Relaxed structures: AlAs

The amount of Si in AlAs was varied, by putting it in place of one Al atom in cells of 48, 32 and 16 atoms. In each cell the atoms and the lattice relaxed.

Si substituting for Al in AlAs (P63mc), 4.17% Si, spin-polarized, relaxed in PBE (GPAW):
{"group": "R3", "cell": {"a": 14.023, "c": 19.952}, "sites": [["Al", "3a", 0, 0, 0.5], ["Al", "3a", 0, 0, 0.8333], ["Al", "9b", 0, 0.6669, 0.6666], ["Al", "9b", 0.0001, 0.1677, 0.9999], ["Al", "9b", 0.0001, 0.4992, 0.1665], ["Al", "9b", 0.0002, 0.1667, 0.3333], ["Al", "9b", 0.0003, 0.501, 0.4996], ["Al", "9b", 0.166, 0.8327, 0.166], ["Al", "9b", 0.1667, 0.4996, 0.3329], ["As", "3a", 0, 0, 0.0421], ["As", "3a", 0, 0, 0.3748], ["As", "3a", 0, 0, 0.708], ["As", "9b", 0.0002, 0.5001, 0.0416], ["As", "9b", 0.0002, 0.5, 0.375], ["As", "9b", 0.0003, 0.6662, 0.2084], ["As", "9b", 0.0005, 0.1671, 0.8751], ["As", "9b", 0.1658, 0, 0.208], ["As", "9b", 0.1665, 0.4991, 0.2082], ["As", "9b", 0.1666, 0.833, 0.0414], ["Si", "3a", 0, 0, 0.1666]]}

Si substituting for Al in AlAs (P63mc), 6.25% Si, relaxed in PBE (GPAW):
32
Lattice="0 -7.0178 -6.6424 0 7.0201 -6.6447 8.0895 -0.0011 6.6435" pbc="T T T"
As 0 2.333 -10.817
Al 0 -2.34 -9.96
Al 2.032 1.158 -9.968
As 0 -2.338 -7.46
As 4.05 -2.328 -7.47
As 2.029 1.171 -7.481
As 0 4.668 -7.49
Si 0 -4.674 -6.648
Al 2.034 -1.161 -6.633
Al 6.082 -1.177 -6.634
Al 0 2.333 -6.649
Al 4.044 2.354 -6.63
As 0 2.341 -4.151
As 2.022 5.842 -4.151
As 4.047 -4.677 -4.139
As 2.025 -1.166 -4.148
As 6.068 -1.177 -4.15
As 4.042 2.342 -4.141
Al 0 -2.335 -3.337
Al 4.043 -2.338 -3.313
Al 2.018 1.17 -3.316
Al 6.058 1.157 -3.325
Al 4.046 4.681 -3.314
As 6.081 -5.847 -0.814
As 4.039 -2.329 -0.826
As 2.008 1.172 -0.816
As 6.061 1.169 -0.838
Al 2.007 -1.178 0.01
Al 6.055 -1.162 0.01
Al 4.045 2.353 0.014
As 6.064 -1.167 2.496
Al 6.072 1.169 3.328

Si substituting for Al in AlAs (P63mc), 12.5% Si, relaxed in PBE (GPAW):
16
Lattice="-4.0651 -0.0035 -6.59 4.0651 -0.0035 -6.59 4.0651 -7.0274 -0.0037" pbc="T T T"
As 4.065 -4.69 -10.766
As 2.026 -1.18 -10.694
Al 2.045 -5.866 -9.898
Al 0 -2.344 -9.864
As 2.058 -5.857 -7.401
As 6.072 -5.857 -7.401
As 0 -2.338 -7.377
As 4.065 -2.35 -7.42
Si 0 -4.695 -6.648
Al 4.065 -4.678 -6.56
Al -2.041 -1.176 -6.581
Al 2.041 -1.176 -6.581
As 4.065 -4.689 -4.083
As 2.039 -1.177 -4.104
Al 2.02 -5.862 -3.308
Al 0 -2.344 -3.321
